Relaxed structures: SnBiSbSe4

In SnBiSbSe4, every Se atom was replaced by S or Te. Each began in the structure of SnBiSbSe4, and the atoms and the lattice relaxed within its symmetry.

SnBiSbSe4 (R3m), relaxed in LDA (SIESTA):
{"group": "R3m", "cell": {"a": 4.107, "c": 38.214}, "sites": [["Bi", "3a", 0, 0, 0.0002], ["Sb", "3a", 0, 0, 0.569], ["Se", "3a", 0, 0, 0.1384], ["Se", "3a", 0, 0, 0.2855], ["Se", "3a", 0, 0, 0.7105], ["Se", "3a", 0, 0, 0.863], ["Sn", "3a", 0, 0, 0.4334]]}

SnBiSbS4 (R3m), relaxed in rev-vdW-DF2 (VASP):
{"group": "R3m", "cell": {"a": 3.983, "c": 38.58}, "sites": [["Bi", "3a", 0, 0, 0.0011], ["S", "3a", 0, 0, 0.1316], ["S", "3a", 0, 0, 0.2944], ["S", "3a", 0, 0, 0.7148], ["S", "3a", 0, 0, 0.8636], ["Sb", "3a", 0, 0, 0.4291], ["Sn", "3a", 0, 0, 0.5655]]}

SnBiSbS4 (R3m), relaxed in LDA (SIESTA):
{"group": "R3m", "cell": {"a": 3.957, "c": 36.501}, "sites": [["Bi", "3a", 0, 0, 0.9999], ["S", "3a", 0, 0, 0.1362], ["S", "3a", 0, 0, 0.2899], ["S", "3a", 0, 0, 0.7151], ["S", "3a", 0, 0, 0.8616], ["Sb", "3a", 0, 0, 0.4314], ["Sn", "3a", 0, 0, 0.5658]]}

SnBiSbTe4 (R3m), relaxed in rev-vdW-DF2 (VASP):
{"group": "R3m", "cell": {"a": 4.402, "c": 41.862}, "sites": [["Bi", "3a", 0, 0, 0.0001], ["Sb", "3a", 0, 0, 0.5715], ["Sn", "3a", 0, 0, 0.4311], ["Te", "3a", 0, 0, 0.1361], ["Te", "3a", 0, 0, 0.2862], ["Te", "3a", 0, 0, 0.7096], ["Te", "3a", 0, 0, 0.8655]]}

SnBiSbTe4 (R3m), relaxed in LDA (SIESTA):
{"group": "R3m", "cell": {"a": 4.343, "c": 40.692}, "sites": [["Bi", "3a", 0, 0, 0.0005], ["Sb", "3a", 0, 0, 0.5705], ["Sn", "3a", 0, 0, 0.431], ["Te", "3a", 0, 0, 0.137], ["Te", "3a", 0, 0, 0.286], ["Te", "3a", 0, 0, 0.7115], ["Te", "3a", 0, 0, 0.8634]]}

SnBiSbS4 (R3m), held on the lattice of SnBiSbSe4, relaxed in rev-vdW-DF2 (VASP):
{"group": "R3m", "cell": {"a": 4.14, "c": 39.582}, "sites": [["Bi", "3a", 0, 0, 0.9982], ["S", "3a", 0, 0, 0.1319], ["S", "3a", 0, 0, 0.2866], ["S", "3a", 0, 0, 0.7019], ["S", "3a", 0, 0, 0.8744], ["Sb", "3a", 0, 0, 0.5742], ["Sn", "3a", 0, 0, 0.4327]]}

SnBiSbS4 (R3m), held on the lattice of SnBiSbSe4, relaxed in LDA (SIESTA):
{"group": "R3m", "cell": {"a": 4.107, "c": 38.182}, "sites": [["Bi", "3a", 0, 0, 0.0009], ["S", "3a", 0, 0, 0.1289], ["S", "3a", 0, 0, 0.2948], ["S", "3a", 0, 0, 0.7135], ["S", "3a", 0, 0, 0.8669], ["Sb", "3a", 0, 0, 0.4271], ["Sn", "3a", 0, 0, 0.568]]}
